Relaxed structures: Cu5Sn

In Cu5Sn, a fraction x of the Cu atoms was replaced by Au. Every composition used one cell of 6 atoms with 5 of these sites, and the atoms and the lattice relaxed.

Cu5Sn (C2/m), relaxed in PBEsol (our DFT code):
{"group": "C2/m", "cell": {"a": 8.281, "b": 3.729, "c": 5.307, "beta": 108.26}, "sites": [["Cu", "2a", 0, 0, 0], ["Cu", "4i", 0.1658, 0.5, 0.3152], ["Cu", "4i", 0.172, 0.5, 0.8479], ["Sn", "2c", 0, 0, 0.5]]}

Cu5Sn (C2/m), relaxed in N12 (VASP):
{"group": "C2/m", "cell": {"a": 8.338, "b": 3.787, "c": 5.331, "beta": 108.98}, "sites": [["Cu", "2a", 0, 0, 0], ["Cu", "4i", 0.1647, 0.5, 0.3158], ["Cu", "4i", 0.1717, 0.5, 0.8483], ["Sn", "2c", 0, 0, 0.5]]}

Cu5Sn (C2/m), relaxed in r2SCAN (our DFT code):
{"group": "C2/m", "cell": {"a": 8.306, "b": 3.752, "c": 5.33, "beta": 108.19}, "sites": [["Cu", "2a", 0, 0, 0], ["Cu", "4i", 0.1656, 0.5, 0.3147], ["Cu", "4i", 0.1718, 0.5, 0.8482], ["Sn", "2c", 0, 0, 0.5]]}

Cu5Sn (C2/m), relaxed in HSE06 (our DFT code):
{"group": "C2/m", "cell": {"a": 8.421, "b": 3.805, "c": 5.389, "beta": 108.94}, "sites": [["Cu", "2a", 0, 0, 0], ["Cu", "4i", 0.1661, 0.5, 0.3184], ["Cu", "4i", 0.1703, 0.5, 0.8472], ["Sn", "2c", 0, 0, 0.5]]}

Cu3Au2Sn (C2/m), relaxed in r2SCAN (our DFT code) (doubtful: the cells may differ in a second way, such as a distortion that only some of them made, so their differences needn't come from the stated change):
{"group": "C2/m", "cell": {"a": 8.856, "b": 3.475, "c": 6.446, "beta": 109.36}, "sites": [["Au", "4i", 0.1694, 0.5, 0.2882], ["Cu", "2a", 0, 0, 0], ["Cu", "4i", 0.162, 0.5, 0.867], ["Sn", "2c", 0, 0, 0.5]]}

Cu2Au3Sn (C2/m), relaxed in r2SCAN (our DFT code) (doubtful: it relaxed to a cell whose proportions differ from the given one's by over 8%):
{"group": "C2/m", "cell": {"a": 8.331, "b": 4.13, "c": 5.904, "beta": 100.65}, "sites": [["Au", "2a", 0, 0, 0], ["Au", "4i", 0.1688, 0.5, 0.3033], ["Cu", "4i", 0.169, 0.5, 0.8517], ["Sn", "2c", 0, 0, 0.5]]}

Cu2Au3Sn (C2/m), relaxed in HSE06 (our DFT code) (doubtful: it relaxed to a cell whose proportions differ from the given one's by over 8%):
{"group": "C2/m", "cell": {"a": 8.49, "b": 4.202, "c": 5.71, "beta": 101.53}, "sites": [["Au", "2a", 0, 0, 0], ["Au", "4i", 0.1691, 0.5, 0.3118], ["Cu", "4i", 0.1665, 0.5, 0.8393], ["Sn", "2c", 0, 0, 0.5]]}

CuAu4Sn (C2/m), relaxed in r2SCAN (our DFT code) (doubtful: the cells may differ in a second way, such as a distortion that only some of them made, so their differences needn't come from the stated change):
{"group": "C2/m", "cell": {"a": 9.386, "b": 3.614, "c": 6.713, "beta": 111.19}, "sites": [["Au", "4i", 0.1479, 0.5, 0.8545], ["Au", "4i", 0.1751, 0.5, 0.3086], ["Cu", "2a", 0, 0, 0], ["Sn", "2c", 0, 0, 0.5]]}

Au5Sn (C2/m), relaxed in PBEsol (our DFT code):
{"group": "C2/m", "cell": {"a": 9.355, "b": 4.148, "c": 5.856, "beta": 108.81}, "sites": [["Au", "2a", 0, 0, 0], ["Au", "4i", 0.1672, 0.5, 0.8368], ["Au", "4i", 0.1677, 0.5, 0.329], ["Sn", "2c", 0, 0, 0.5]]}

Au5Sn (C2/m), relaxed in N12 (VASP):
{"group": "C2/m", "cell": {"a": 9.383, "b": 4.187, "c": 5.892, "beta": 109.1}, "sites": [["Au", "2a", 0, 0, 0], ["Au", "4i", 0.1673, 0.5, 0.8364], ["Au", "4i", 0.1675, 0.5, 0.329], ["Sn", "2c", 0, 0, 0.5]]}
